Relaxed structures: Sb2SeTe2

Sheets with different numbers of (001) layers were taken from layered Sb2SeTe2, stacked as in the bulk. Indices refer to the conventional cell of the ordered crystal (Pm). Each sheet stands free in vacuum, and its atoms and in-plane lattice relaxed.

A sheet of Sb2SeTe2 (Pm), 3 layers, relaxed in PBE+D3(BJ) (VASP):
30
Lattice="4.1805 0 0 0 7.2338 0 0 0 39.8732" pbc="T T F"
Te 0 4.844 6.481
Te 2.09 1.246 6.632
Sb 2.09 5.998 8.254
Sb 0 2.491 8.357
Te 0 0.023 10.228
Se 2.09 3.636 10.183
Sb 0 4.719 12.048
Sb 2.09 1.303 12.133
Se 0 2.443 13.676
Te 2.09 6.012 13.753
Te 0 0.051 16.31
Te 2.09 3.625 16.432
Sb 2.09 1.177 18.11
Sb 0 4.895 18.151
Se 2.09 6.035 19.993
Te 0 2.447 20.055
Sb 0 7.136 21.862
Sb 2.09 3.727 21.966
Se 0 4.863 23.498
Te 2.09 1.19 23.567
Te 0 2.459 26.126
Te 2.09 6.042 26.255
Sb 2.09 3.594 27.927
Sb 0 0.079 27.984
Se 2.09 1.209 29.826
Te 0 4.853 29.861
Sb 0 2.324 31.706
Sb 2.09 6.131 31.785
Se 0 0.036 33.293
Te 2.09 3.602 33.402
